Relaxed structures: Ti2RuSi2

Films of Ti2RuSi2 with (100) faces were cut to different thicknesses. Each has the bulk's composition, and bare surfaces. Indices refer to the conventional cell of the ordered crystal (P4/mbm). The in-plane lattice was held at the bulk's, and all atoms relaxed.

The (100) surface of Ti2RuSi2 (P4/mbm), 6.1 Å film, relaxed in r2SCAN:
10
Lattice="6.1536 0 0 0 3.8336 0 0 0 18.1394" pbc="T T F"
Si 2.235 1.917 6.535
Ti 4.393 0 6.77
Ru 6.111 1.917 7.554
Ti 1.929 0 8.43
Si 3.793 1.917 8.356
Ti 5.006 0 9.709
Si 0.716 1.917 9.783
Ru 3.034 1.917 10.585
Ti 1.316 0 11.369
Si 5.312 1.917 11.604

The (100) surface of Ti2RuSi2 (P4/mbm), 6.1 Å film, relaxed in PBEsol:
10
Lattice="6.1478 0 0 0 3.779 0 0 0 18.1394" pbc="T T F"
Si 2.228 1.889 6.536
Ti 4.396 0 6.764
Ru 6.102 1.889 7.554
Ti 1.93 0 8.447
Si 3.787 1.889 8.355
Ti 5.004 0 9.693
Si 0.713 1.889 9.784
Ru 3.028 1.889 10.586
Ti 1.322 0 11.376
Si 5.302 1.889 11.603

The (100) surface of Ti2RuSi2 (P4/mbm), 9.2 Å film, relaxed in r2SCAN:
15
Lattice="6.1536 0 0 0 3.8336 0 0 0 21.2133" pbc="T T F"
Si 2.261 1.917 6.549
Ti 4.431 0 6.729
Ru 6.124 1.917 7.544
Si 3.833 1.917 8.352
Ti 2.036 0 8.471
Ti 5.063 0 9.614
Si 0.839 1.917 9.753
Ru 3.077 1.917 10.607
Si 5.315 1.917 11.46
Ti 1.091 0 11.599
Ti 4.118 0 12.742
Si 2.321 1.917 12.862
Ru 0.03 1.917 13.669
Ti 1.723 0 14.484
Si 3.893 1.917 14.664

The (100) surface of Ti2RuSi2 (P4/mbm), 9.2 Å film, relaxed in PBEsol:
15
Lattice="6.1478 0 0 0 3.779 0 0 0 21.2133" pbc="T T F"
Si 2.253 1.889 6.545
Ti 4.431 0 6.723
Ru 6.118 1.889 7.549
Si 3.824 1.889 8.35
Ti 2.022 0 8.471
Ti 5.067 0 9.604
Si 0.839 1.889 9.759
Ru 3.074 1.889 10.607
Si 5.309 1.889 11.455
Ti 1.081 0 11.61
Ti 4.125 0 12.742
Si 2.324 1.889 12.864
Ru 0.03 1.889 13.665
Ti 1.717 0 14.49
Si 3.895 1.889 14.669

The (100) surface of Ti2RuSi2 (P4/mbm), 12.3 Å film, relaxed in r2SCAN:
20
Lattice="6.1536 0 0 0 3.8336 0 0 0 24.2873" pbc="T T F"
Si 2.234 1.917 6.535
Ti 4.419 0 6.723
Ru 6.105 1.917 7.545
Si 3.804 1.917 8.337
Ti 1.997 0 8.445
Ti 5.035 0 9.594
Si 0.836 1.917 9.754
Ru 3.077 1.917 10.603
Si 5.31 1.917 11.455
Ti 1.028 0 11.618
Ti 4.105 0 12.669
Si 2.233 1.917 12.832
Ru 0.001 1.917 13.684
Si 3.913 1.917 14.533
Ti 1.958 0 14.693
Ti 5.074 0 15.843
Si 0.727 1.917 15.95
Ru 3.028 1.917 16.742
Ti 1.342 0 17.564
Si 5.31 1.917 17.752

The (100) surface of Ti2RuSi2 (P4/mbm), 12.3 Å film, relaxed in PBEsol:
20
Lattice="6.1478 0 0 0 3.779 0 0 0 24.2873" pbc="T T F"
Si 2.229 1.889 6.537
Ti 4.414 0 6.722
Ru 6.099 1.889 7.551
Si 3.798 1.889 8.344
Ti 1.992 0 8.454
Ti 5.049 0 9.584
Si 0.836 1.889 9.76
Ru 3.071 1.889 10.609
Si 5.303 1.889 11.449
Ti 1.022 0 11.622
Ti 4.096 0 12.665
Si 2.23 1.889 12.838
Ru 6.144 1.889 13.678
Si 3.91 1.889 14.527
Ti 1.975 0 14.703
Ti 5.066 0 15.833
Si 0.724 1.889 15.943
Ru 3.025 1.889 16.736
Ti 1.34 0 17.565
Si 5.303 1.889 17.75
